Relaxed structures: Ti4Nb3Al9

In Ti4Nb3Al9, one Ti atom in 8 (site 3 of 3) was replaced by Mg, V or Zr. All runs used one cell of 32 atoms, in which the atoms and the lattice relaxed.

Mg substituting for Ti (site 3 of 3) in Ti4Nb3Al9 (P4/mmm), 1 in 8, relaxed in r2SCAN (VASP):
{"group": "Fmmm", "cell": {"a": 11.233, "b": 11.317, "c": 16.405}, "sites": [["Al", "8h", 0, 0.2497, 0], ["Al", "32p", 0.1258, 0.1257, 0.3736], ["Al", "32p", 0.1264, 0.125, 0.1242], ["Mg", "4b", 0, 0, 0.5], ["Nb", "8f", 0.25, 0.25, 0.25], ["Nb", "8g", 0.2483, 0, 0.5], ["Nb", "8i", 0, 0, 0.2467], ["Ti", "4a", 0, 0, 0], ["Ti", "8c", 0, 0.25, 0.25], ["Ti", "8d", 0.25, 0, 0.25], ["Ti", "8e", 0.25, 0.25, 0]]}

Mg substituting for Ti (site 3 of 3) in Ti4Nb3Al9 (P4/mmm), 1 in 8, relaxed in PBEsol (VASP):
{"group": "Fmmm", "cell": {"a": 11.191, "b": 11.27, "c": 16.331}, "sites": [["Al", "8h", 0, 0.2488, 0], ["Al", "32p", 0.1261, 0.1257, 0.3733], ["Al", "32p", 0.1264, 0.1247, 0.1245], ["Mg", "4b", 0, 0, 0.5], ["Nb", "8f", 0.25, 0.25, 0.25], ["Nb", "8g", 0.2488, 0, 0.5], ["Nb", "8i", 0, 0, 0.2469], ["Ti", "4a", 0, 0, 0], ["Ti", "8c", 0, 0.25, 0.25], ["Ti", "8d", 0.25, 0, 0.25], ["Ti", "8e", 0.25, 0.25, 0]]}

V substituting for Ti (site 3 of 3) in Ti4Nb3Al9 (P4/mmm), 1 in 8, relaxed in r2SCAN (VASP):
{"group": "Fmmm", "cell": {"a": 11.201, "b": 11.215, "c": 16.355}, "sites": [["Al", "8g", 0.2444, 0, 0.5], ["Al", "32p", 0.1233, 0.1232, 0.3753], ["Al", "32p", 0.1259, 0.1257, 0.1236], ["Nb", "8f", 0.25, 0.25, 0.25], ["Nb", "8h", 0, 0.2456, 0.5], ["Nb", "8i", 0, 0, 0.2468], ["Ti", "4a", 0, 0, 0], ["Ti", "8c", 0, 0.25, 0.25], ["Ti", "8d", 0.25, 0, 0.25], ["Ti", "8e", 0.25, 0.25, 0], ["V", "4b", 0, 0, 0.5]]}

V substituting for Ti (site 3 of 3) in Ti4Nb3Al9 (P4/mmm), 1 in 8, relaxed in PBEsol (VASP):
{"group": "Fmmm", "cell": {"a": 11.149, "b": 11.158, "c": 16.294}, "sites": [["Al", "8g", 0.2448, 0, 0.5], ["Al", "32p", 0.1232, 0.1233, 0.3749], ["Al", "32p", 0.1258, 0.1259, 0.1238], ["Nb", "8f", 0.25, 0.25, 0.25], ["Nb", "8h", 0, 0.2454, 0.5], ["Nb", "8i", 0, 0, 0.2464], ["Ti", "4a", 0, 0, 0], ["Ti", "8c", 0, 0.25, 0.25], ["Ti", "8d", 0.25, 0, 0.25], ["Ti", "8e", 0.25, 0.25, 0], ["V", "4b", 0, 0, 0.5]]}

Zr substituting for Ti (site 3 of 3) in Ti4Nb3Al9 (P4/mmm), 1 in 8, relaxed in r2SCAN (VASP):
{"group": "Fmmm", "cell": {"a": 11.294, "b": 11.309, "c": 16.408}, "sites": [["Al", "8g", 0.2448, 0, 0], ["Al", "32p", 0.1243, 0.124, 0.1259], ["Al", "32p", 0.1272, 0.1277, 0.3744], ["Nb", "8f", 0.25, 0.25, 0.25], ["Nb", "8h", 0, 0.2446, 0], ["Nb", "8i", 0, 0, 0.2533], ["Ti", "4a", 0, 0, 0], ["Ti", "8c", 0, 0.25, 0.25], ["Ti", "8d", 0.25, 0, 0.25], ["Ti", "8e", 0.25, 0.25, 0], ["Zr", "4b", 0, 0, 0.5]]}

Zr substituting for Ti (site 3 of 3) in Ti4Nb3Al9 (P4/mmm), 1 in 8, relaxed in PBEsol (VASP):
{"group": "Fmmm", "cell": {"a": 11.239, "b": 11.25, "c": 16.335}, "sites": [["Al", "8g", 0.2449, 0, 0], ["Al", "32p", 0.1241, 0.124, 0.1262], ["Al", "32p", 0.1271, 0.1278, 0.3743], ["Nb", "8f", 0.25, 0.25, 0.25], ["Nb", "8h", 0, 0.2445, 0], ["Nb", "8i", 0, 0, 0.2535], ["Ti", "4a", 0, 0, 0], ["Ti", "8c", 0, 0.25, 0.25], ["Ti", "8d", 0.25, 0, 0.25], ["Ti", "8e", 0.25, 0.25, 0], ["Zr", "4b", 0, 0, 0.5]]}
